Relaxed structures: WMo7N8

Biaxial strain was applied to WMo7N8 in the (010) plane. Positive strain is tensile. Indices refer to the conventional cell of the ordered crystal (Cm). On the hexagonal axes of the simpler crystal in which Mo and W aren't told apart, (010) is of the type {11-20}. The atoms and the rest of the lattice relaxed, so that the only stress is the imposed one.

WMo7N8 (Cm), -3% biaxial strain in the (010) plane, relaxed in r2SCAN (VASP):
{"group": "Cm", "cell": {"a": 9.742, "b": 5.915, "c": 5.465, "beta": 90.06}, "sites": [["Mo", "2a", 0.0129, 0, 0.4925], ["Mo", "2a", 0.4862, 0, 0.4892], ["Mo", "2a", 0.4865, 0.5, 0.9925], ["Mo", "4b", 0.2497, 0.277, 0.991], ["Mo", "4b", 0.2504, 0.2214, 0.4907], ["N", "2a", 0.1694, 0.5, 0.7137], ["N", "2a", 0.1695, 0, 0.7662], ["N", "2a", 0.3299, 0.5, 0.2674], ["N", "2a", 0.3314, 0, 0.2129], ["N", "4b", 0.0788, 0.2507, 0.2403], ["N", "4b", 0.4205, 0.2467, 0.7432], ["W", "2a", 0.0152, 0.5, 0.9894]]}

WMo7N8 (Cm), -3% biaxial strain in the (010) plane, relaxed in PBE (VASP):
{"group": "Cm", "cell": {"a": 9.672, "b": 5.91, "c": 5.506, "beta": 90.05}, "sites": [["Mo", "2a", 0.0073, 0, 0.4901], ["Mo", "2a", 0.491, 0, 0.4912], ["Mo", "2a", 0.4924, 0.5, 0.9901], ["Mo", "4b", 0.2494, 0.2719, 0.991], ["Mo", "4b", 0.2507, 0.2267, 0.4909], ["N", "2a", 0.1699, 0.5, 0.7197], ["N", "2a", 0.1701, 0, 0.7596], ["N", "2a", 0.3295, 0.5, 0.2606], ["N", "2a", 0.3308, 0, 0.2192], ["N", "4b", 0.0789, 0.2508, 0.2411], ["N", "4b", 0.4206, 0.2474, 0.7432], ["W", "2a", 0.0098, 0.5, 0.9911]]}

WMo7N8 (Cm), -1.5% biaxial strain in the (010) plane, relaxed in r2SCAN (VASP):
{"group": "Cm", "cell": {"a": 9.893, "b": 5.824, "c": 5.549, "beta": 90.06}, "sites": [["Mo", "2a", 0.0136, 0, 0.4916], ["Mo", "2a", 0.4856, 0, 0.4903], ["Mo", "2a", 0.4862, 0.5, 0.9919], ["Mo", "4b", 0.2497, 0.2755, 0.9909], ["Mo", "4b", 0.2505, 0.2229, 0.4907], ["N", "2a", 0.1671, 0.5, 0.7154], ["N", "2a", 0.1676, 0, 0.7644], ["N", "2a", 0.3319, 0.5, 0.2658], ["N", "2a", 0.3335, 0, 0.2146], ["N", "4b", 0.081, 0.2508, 0.2402], ["N", "4b", 0.4182, 0.2471, 0.743], ["W", "2a", 0.0156, 0.5, 0.9903]]}

WMo7N8 (Cm), -1.5% biaxial strain in the (010) plane, relaxed in PBE (VASP):
{"group": "Cm", "cell": {"a": 9.821, "b": 5.817, "c": 5.591, "beta": 90.05}, "sites": [["Mo", "2a", 0.0003, 0, 0.4871], ["Mo", "2a", 0.001, 0, 0.9871], ["Mo", "2a", 0.4891, 0, 0.4919], ["Mo", "4b", 0.2446, 0.2691, 0.992], ["Mo", "4b", 0.2553, 0.2302, 0.4919], ["N", "2a", 0.1674, 0.5, 0.7192], ["N", "2a", 0.1684, 0, 0.7495], ["N", "2a", 0.3323, 0.5, 0.2501], ["N", "2a", 0.3326, 0, 0.2185], ["N", "4b", 0.0808, 0.2511, 0.247], ["N", "4b", 0.4184, 0.2486, 0.7486], ["W", "2a", 0.0107, 0.5, 0.9916]]}

WMo7N8 (Cm), +1.5% biaxial strain in the (010) plane, relaxed in r2SCAN (VASP):
{"group": "Cm", "cell": {"a": 10.194, "b": 5.679, "c": 5.718, "beta": 90.06}, "sites": [["Mo", "2a", 0.0149, 0, 0.9911], ["Mo", "2a", 0.485, 0.5, 0.4918], ["Mo", "2a", 0.4865, 0, 0.4925], ["Mo", "4b", 0.236, 0.2627, 0.9898], ["Mo", "4b", 0.2643, 0.2373, 0.4898], ["N", "2a", 0.1637, 0.5, 0.719], ["N", "2a", 0.1654, 0, 0.7316], ["N", "2a", 0.3344, 0.5, 0.2326], ["N", "2a", 0.3368, 0, 0.2175], ["N", "4b", 0.0839, 0.2517, 0.2553], ["N", "4b", 0.4154, 0.2476, 0.7579], ["W", "2a", 0.0141, 0.5, 0.9923]]}

WMo7N8 (Cm), +1.5% biaxial strain in the (010) plane, relaxed in PBE (VASP):
{"group": "Cm", "cell": {"a": 10.12, "b": 5.688, "c": 5.761, "beta": 90.05}, "sites": [["Mo", "2a", 0.0087, 0, 0.9857], ["Mo", "2a", 0.4888, 0, 0.4917], ["Mo", "2a", 0.4915, 0.5, 0.4861], ["Mo", "4b", 0.2408, 0.2619, 0.9929], ["Mo", "4b", 0.2597, 0.238, 0.4929], ["N", "2a", 0.1643, 0.5, 0.7229], ["N", "2a", 0.1657, 0, 0.7377], ["N", "2a", 0.3345, 0.5, 0.2384], ["N", "2a", 0.3361, 0, 0.2216], ["N", "4b", 0.0834, 0.2514, 0.2507], ["N", "4b", 0.4158, 0.2478, 0.7528], ["W", "2a", 0.0111, 0.5, 0.9916]]}

WMo7N8 (Cm), +3% biaxial strain in the (010) plane, relaxed in r2SCAN (VASP):
{"group": "Cm", "cell": {"a": 10.345, "b": 5.635, "c": 5.803, "beta": 90.06}, "sites": [["Mo", "2a", 0.0161, 0, 0.9902], ["Mo", "2a", 0.4837, 0.5, 0.491], ["Mo", "2a", 0.4857, 0, 0.4924], ["Mo", "4b", 0.2348, 0.2613, 0.9901], ["Mo", "4b", 0.2656, 0.239, 0.4902], ["N", "2a", 0.1628, 0.5, 0.7211], ["N", "2a", 0.1651, 0, 0.7314], ["N", "2a", 0.3347, 0.5, 0.2325], ["N", "2a", 0.3376, 0, 0.2195], ["N", "4b", 0.0843, 0.2517, 0.2544], ["N", "4b", 0.415, 0.2477, 0.7572], ["W", "2a", 0.0149, 0.5, 0.9922]]}

WMo7N8 (Cm), +3% biaxial strain in the (010) plane, relaxed in PBE (VASP):
{"group": "Cm", "cell": {"a": 10.27, "b": 5.631, "c": 5.847, "beta": 90.05}, "sites": [["Mo", "2a", 0.0094, 0, 0.9831], ["Mo", "2a", 0.489, 0, 0.4906], ["Mo", "2a", 0.4906, 0.5, 0.4835], ["Mo", "4b", 0.2406, 0.2613, 0.9943], ["Mo", "4b", 0.2602, 0.2392, 0.4943], ["N", "2a", 0.1628, 0.5, 0.7243], ["N", "2a", 0.1648, 0, 0.7377], ["N", "2a", 0.3354, 0.5, 0.2387], ["N", "2a", 0.3376, 0, 0.2223], ["N", "4b", 0.0845, 0.2513, 0.2504], ["N", "4b", 0.4146, 0.2478, 0.7527], ["W", "2a", 0.0106, 0.5, 0.9904]]}

WMo7N8 (Cm), +3% biaxial strain in the (010) plane, other dimensions held, relaxed in r2SCAN (VASP):
{"group": "Cm", "cell": {"a": 10.345, "b": 5.731, "c": 5.803, "beta": 90.06}, "sites": [["Mo", "2a", 0.0165, 0, 0.9894], ["Mo", "2a", 0.4834, 0.5, 0.4904], ["Mo", "2a", 0.4855, 0, 0.4925], ["Mo", "4b", 0.2344, 0.2636, 0.9905], ["Mo", "4b", 0.2659, 0.2361, 0.4907], ["N", "2a", 0.1636, 0.5, 0.7209], ["N", "2a", 0.1661, 0, 0.733], ["N", "2a", 0.3336, 0.5, 0.2343], ["N", "2a", 0.3368, 0, 0.2193], ["N", "4b", 0.0832, 0.2518, 0.2531], ["N", "4b", 0.4159, 0.2475, 0.7566], ["W", "2a", 0.0155, 0.5, 0.9924]]}

WMo7N8 (Cm), +3% biaxial strain in the (010) plane, other dimensions held, relaxed in PBE (VASP):
{"group": "Cm", "cell": {"a": 10.27, "b": 5.746, "c": 5.847, "beta": 90.05}, "sites": [["Mo", "2a", 0.0106, 0, 0.983], ["Mo", "2a", 0.4875, 0, 0.4921], ["Mo", "2a", 0.4898, 0.5, 0.4833], ["Mo", "4b", 0.2393, 0.2636, 0.9941], ["Mo", "4b", 0.2612, 0.2362, 0.4942], ["N", "2a", 0.1643, 0.5, 0.7242], ["N", "2a", 0.1664, 0, 0.7386], ["N", "2a", 0.3337, 0.5, 0.2397], ["N", "2a", 0.3362, 0, 0.2227], ["N", "4b", 0.0827, 0.2514, 0.2489], ["N", "4b", 0.4162, 0.2476, 0.752], ["W", "2a", 0.0126, 0.5, 0.9919]]}
